Relaxed structures: CsW3O9

Hydrostatic pressure was applied to CsW3O9. The atoms and the lattice relaxed at each pressure.

CsW3O9 (P6/mmm), at 2.5 GPa, relaxed in PBEsol (VASP):
{"group": "P6/mmm", "cell": {"a": 7.388, "c": 3.813}, "sites": [["Cs", "1a", 0, 0, 0], ["O", "3f", 0, 0.5, 0], ["O", "6m", 0.2112, 0.4224, 0.5], ["W", "3g", 0, 0.5, 0.5]]}

CsW3O9 (P6/mmm), at 5 GPa, relaxed in PBEsol (VASP):
{"group": "P6/mmm", "cell": {"a": 7.354, "c": 3.8}, "sites": [["Cs", "1a", 0, 0, 0], ["O", "3f", 0, 0.5, 0], ["O", "6m", 0.2104, 0.4209, 0.5], ["W", "3g", 0, 0.5, 0.5]]}

CsW3O9 (P6/mmm), at 7.5 GPa, relaxed in PBEsol (VASP):
{"group": "P6/mmm", "cell": {"a": 7.322, "c": 3.787}, "sites": [["Cs", "1a", 0, 0, 0], ["O", "3f", 0, 0.5, 0], ["O", "6m", 0.2097, 0.4194, 0.5], ["W", "3g", 0, 0.5, 0.5]]}

CsW3O9 (P6/mmm), at 10 GPa, relaxed in PBEsol (VASP):
{"group": "P6/mmm", "cell": {"a": 7.291, "c": 3.775}, "sites": [["Cs", "1a", 0, 0, 0], ["O", "3f", 0, 0.5, 0], ["O", "6m", 0.209, 0.4179, 0.5], ["W", "3g", 0, 0.5, 0.5]]}
